Computed properties of MoFeIn (I4mm)

MoFeIn was derived from MoFeAl (I4mm; itself made from Re2Al by substitution) by replacing Al by In.

PBEsol: plane-wave DFT (GPAW), gave the structure
PET-OMat-S: machine-learned potential, relaxed for itself
LAK: meta-GGA DFT (VASP), at the PBEsol geometry
RPBE: plane-wave DFT (VASP), relaxed for itself

Computing times, on virtual CPUs of a shared server
Method | k-points | One run
PBEsol (GPAW) | 12×12×12 | 2 min on 8 CPUs
RPBE (VASP) | 12×12×12 | not given
LAK (VASP) | 12×12×12 | not given
PET-OMat-S | n/a | under 1 s on 1 CPU
One run is the wall time to compute the 3-atom cell from scratch, at fixed geometry with those k-points, plus any analysis of its bands, orbitals and charges, which differs between methods.

The density of states is a broadened average over interpolated bands, and can be 20% or more from the value at the Fermi level itself. The Fermi velocity is from interpolated bands, which at times puts it 10 to 20% too low. The spins were started parallel, and another order may lie lower.

{"space_group": "I4mm (No. 107)", "abc_angstrom": [2.954, 2.954, 10.485], "angles": [90, 90, 90], "sites": [["In", "2a", 0, 0, 0.9915], ["Fe", "2a", 0, 0, 0.3168], ["Mo", "2a", 0, 0, 0.6917]]}

At 0 K, PET-OMat-S finds no imaginary vibration in a supercell of 12 atoms. In PBEsol it is unstable against its elements.

Formation energy (eV/atom): PBEsol gives 0.155, PET-OMat-S gives 0.197, RPBE gives 0.232
Spin moment per atom (μB): PBEsol gives 0.37, LAK gives 0.65, RPBE gives 0.52
Volume per atom (Å³): PBEsol gives 15.25, PET-OMat-S gives 15.99, RPBE gives 16.37
Bulk modulus (GPa): PET-OMat-S gives 133
Density of states at E_F (states/eV per atom): PBEsol gives 0.86, LAK gives 0.51, RPBE gives 0.74
Mean Fermi velocity (10⁵ m/s): PBEsol gives 2.7, LAK gives 4.3, RPBE gives 3.0

It has no band gap in PBEsol, and the states at the Fermi level are mainly Fe d and Mo d.